Relaxed structures: Sr2Ag4BiSb3

In Sr2Ag4BiSb3, one Sb atom in 9 (4-fold site) was replaced by Si, Ga or As. All runs used one cell of 30 atoms, in which the atoms and the lattice relaxed.

Sr2Ag4BiSb3 (C222), relaxed in r2SCAN:
{"group": "C222", "cell": {"a": 6.636, "b": 6.677, "c": 12.073}, "sites": [["Ag", "2a", 0, 0, 0], ["Ag", "2b", 0, 0.5, 0], ["Ag", "4k", 0.25, 0.25, 0.3561], ["Bi", "2c", 0, 0.5, 0.5], ["Sb", "2d", 0, 0, 0.5], ["Sb", "4k", 0.25, 0.25, 0.1344], ["Sr", "4k", 0.25, 0.25, 0.7678]]}

Sr2Ag4BiSb3 (C222), relaxed in PBEsol:
{"group": "C222", "cell": {"a": 6.565, "b": 6.595, "c": 11.908}, "sites": [["Ag", "2a", 0, 0, 0], ["Ag", "2b", 0, 0.5, 0], ["Ag", "4k", 0.25, 0.25, 0.3556], ["Bi", "2c", 0, 0.5, 0.5], ["Sb", "2d", 0, 0, 0.5], ["Sb", "4k", 0.25, 0.25, 0.1329], ["Sr", "4k", 0.25, 0.25, 0.7683]]}

Sr2Ag4BiSb3 (C222), relaxed in r2SCAN+D3(BJ)-ATM:
{"group": "C222", "cell": {"a": 6.595, "b": 6.639, "c": 12.015}, "sites": [["Ag", "2a", 0, 0, 0], ["Ag", "2b", 0, 0.5, 0], ["Ag", "4k", 0.25, 0.25, 0.3559], ["Bi", "2c", 0, 0.5, 0.5], ["Sb", "2d", 0, 0, 0.5], ["Sb", "4k", 0.25, 0.25, 0.1344], ["Sr", "4k", 0.25, 0.25, 0.7672]]}

Si substituting for Sb (4-fold site) in Sr2Ag4BiSb3 (C222), 1 in 9, relaxed in r2SCAN:
{"group": "C222", "cell": {"a": 6.621, "b": 19.698, "c": 12.074}, "sites": [["Ag", "2a", 0, 0, 0], ["Ag", "2b", 0, 0.5, 0], ["Ag", "4g", 0, 0.1661, 0], ["Ag", "4g", 0, 0.333, 0], ["Ag", "4k", 0.25, 0.25, 0.3576], ["Ag", "8l", 0.2117, 0.0694, 0.6417], ["Bi", "2c", 0, 0.5, 0.5], ["Bi", "4h", 0, 0.1632, 0.5], ["Sb", "4h", 0, 0.3349, 0.5], ["Sb", "4k", 0.25, 0.25, 0.1355], ["Sb", "8l", 0.25, 0.0836, 0.863], ["Si", "2d", 0, 0, 0.5], ["Sr", "4k", 0.25, 0.25, 0.7613], ["Sr", "8l", 0.2446, 0.4156, 0.2318]]}

Si substituting for Sb (4-fold site) in Sr2Ag4BiSb3 (C222), 1 in 9, relaxed in PBEsol:
{"group": "C222", "cell": {"a": 6.547, "b": 19.486, "c": 11.895}, "sites": [["Ag", "2a", 0, 0, 0], ["Ag", "2b", 0, 0.5, 0], ["Ag", "4g", 0, 0.1659, 0], ["Ag", "4g", 0, 0.3336, 0], ["Ag", "4k", 0.25, 0.25, 0.3568], ["Ag", "8l", 0.2169, 0.0712, 0.6414], ["Bi", "2c", 0, 0.5, 0.5], ["Bi", "4h", 0, 0.1638, 0.5], ["Sb", "4h", 0, 0.3348, 0.5], ["Sb", "4k", 0.25, 0.25, 0.1336], ["Sb", "8l", 0.25, 0.0834, 0.8643], ["Si", "2d", 0, 0, 0.5], ["Sr", "4k", 0.25, 0.25, 0.7625], ["Sr", "8l", 0.2457, 0.4159, 0.2327]]}

Ga substituting for Sb (4-fold site) in Sr2Ag4BiSb3 (C222), 1 in 9, relaxed in r2SCAN:
{"group": "C222", "cell": {"a": 6.607, "b": 19.714, "c": 12.117}, "sites": [["Ag", "2a", 0, 0, 0], ["Ag", "2b", 0, 0.5, 0], ["Ag", "4g", 0, 0.1675, 0], ["Ag", "4g", 0, 0.3319, 0], ["Ag", "4k", 0.25, 0.25, 0.3596], ["Ag", "8l", 0.2318, 0.0746, 0.6438], ["Bi", "2c", 0, 0.5, 0.5], ["Bi", "4h", 0, 0.1601, 0.5], ["Ga", "2d", 0, 0, 0.5], ["Sb", "4h", 0, 0.3347, 0.5], ["Sb", "4k", 0.25, 0.25, 0.1375], ["Sb", "8l", 0.2493, 0.4161, 0.8648], ["Sr", "4k", 0.25, 0.25, 0.7619], ["Sr", "8l", 0.2484, 0.4162, 0.2315]]}

Ga substituting for Sb (4-fold site) in Sr2Ag4BiSb3 (C222), 1 in 9, relaxed in PBEsol:
{"group": "C222", "cell": {"a": 6.534, "b": 19.496, "c": 11.942}, "sites": [["Ag", "2a", 0, 0, 0], ["Ag", "2b", 0, 0.5, 0], ["Ag", "4g", 0, 0.1672, 0], ["Ag", "4g", 0, 0.3325, 0], ["Ag", "4k", 0.25, 0.25, 0.3582], ["Ag", "8l", 0.2346, 0.076, 0.6438], ["Bi", "2c", 0, 0.5, 0.5], ["Bi", "4h", 0, 0.1614, 0.5], ["Ga", "2d", 0, 0, 0.5], ["Sb", "4h", 0, 0.3341, 0.5], ["Sb", "4k", 0.25, 0.25, 0.1354], ["Sb", "8l", 0.2495, 0.4162, 0.866], ["Sr", "4k", 0.25, 0.25, 0.763], ["Sr", "8l", 0.249, 0.4164, 0.2323]]}

As substituting for Sb (4-fold site) in Sr2Ag4BiSb3 (C222), 1 in 9, relaxed in r2SCAN:
{"group": "C222", "cell": {"a": 6.628, "b": 19.819, "c": 12.055}, "sites": [["Ag", "2a", 0, 0, 0], ["Ag", "2b", 0, 0.5, 0], ["Ag", "4g", 0, 0.1662, 0], ["Ag", "4g", 0, 0.3335, 0], ["Ag", "4k", 0.25, 0.25, 0.3573], ["Ag", "8l", 0.235, 0.0775, 0.6419], ["As", "2d", 0, 0, 0.5], ["Bi", "2c", 0, 0.5, 0.5], ["Bi", "4h", 0, 0.1646, 0.5], ["Sb", "4h", 0, 0.3345, 0.5], ["Sb", "4k", 0.25, 0.25, 0.1349], ["Sb", "8l", 0.2496, 0.0831, 0.8639], ["Sr", "4k", 0.25, 0.25, 0.7645], ["Sr", "8l", 0.2477, 0.4163, 0.2341]]}

As substituting for Sb (4-fold site) in Sr2Ag4BiSb3 (C222), 1 in 9, relaxed in PBEsol:
{"group": "C222", "cell": {"a": 6.552, "b": 19.595, "c": 11.89}, "sites": [["Ag", "2a", 0, 0, 0], ["Ag", "2b", 0, 0.5, 0], ["Ag", "4g", 0, 0.1662, 0], ["Ag", "4g", 0, 0.3336, 0], ["Ag", "4k", 0.25, 0.25, 0.3567], ["Ag", "8l", 0.2369, 0.0781, 0.6424], ["As", "2d", 0, 0, 0.5], ["Bi", "2c", 0, 0.5, 0.5], ["Bi", "4h", 0, 0.1644, 0.5], ["Sb", "4h", 0, 0.3343, 0.5], ["Sb", "4k", 0.25, 0.25, 0.1334], ["Sb", "8l", 0.2497, 0.0831, 0.8653], ["Sr", "4k", 0.25, 0.25, 0.7652], ["Sr", "8l", 0.2482, 0.4164, 0.2338]]}

As substituting for Sb (4-fold site) in Sr2Ag4BiSb3 (C222), 1 in 9, relaxed in r2SCAN+D3(BJ)-ATM:
{"group": "C222", "cell": {"a": 6.588, "b": 19.707, "c": 11.996}, "sites": [["Ag", "2a", 0, 0, 0], ["Ag", "2b", 0, 0.5, 0], ["Ag", "4g", 0, 0.1662, 0], ["Ag", "4g", 0, 0.3335, 0], ["Ag", "4k", 0.25, 0.25, 0.3571], ["Ag", "8l", 0.2353, 0.0777, 0.6421], ["As", "2d", 0, 0, 0.5], ["Bi", "2c", 0, 0.5, 0.5], ["Bi", "4h", 0, 0.1645, 0.5], ["Sb", "4h", 0, 0.3346, 0.5], ["Sb", "4k", 0.25, 0.25, 0.135], ["Sb", "8l", 0.2497, 0.0832, 0.8639], ["Sr", "4k", 0.25, 0.25, 0.7638], ["Sr", "8l", 0.2477, 0.4163, 0.2348]]}
